Relaxed structures: NbSe2

In a sheet of NbSe2, every Se atom was replaced by S or Te. Each began in the structure of NbSe2, and the atoms and the in-plane lattice relaxed within its symmetry.

A sheet of NbSe2, relaxed in r2SCAN (VASP):
3
Lattice="3.4799 0 0 -1.7399 3.0137 0 0 0 16.3579" pbc="T T F"
Se 0 2.009 6.519
Nb 0 0 8.179
Se 0 2.009 9.839

A sheet of NbSe2, relaxed in SCAN (GPAW):
3
Lattice="3.4688 0 0 -1.7344 3.0041 0 0 0 16.3579" pbc="T T F"
Se 0 2.003 6.524
Nb 0 0 8.179
Se 0 2.003 9.834

A sheet of NbSe2, relaxed in r2SCAN+rVV10 (VASP):
3
Lattice="3.4669 0 0 -1.7334 3.0024 0 0 0 16.3579" pbc="T T F"
Se 0 2.002 6.515
Nb 0 0 8.179
Se 0 2.002 9.842

A sheet of NbTe2, relaxed in r2SCAN+rVV10 (VASP):
3
Lattice="3.6935 0 0 -1.8467 3.1986 0 0 0 16.6612" pbc="T T F"
Te 0 2.132 6.507
Nb 0 0 8.331
Te 0 2.132 10.154

A sheet of NbS2, held on the lattice of NbSe2, relaxed in r2SCAN (VASP):
3
Lattice="3.4801 0 0 -1.7401 3.0139 0 0 0 16.3579" pbc="T T F"
S 0 2.009 6.668
Nb 0 0 8.179
S 0 2.009 9.69
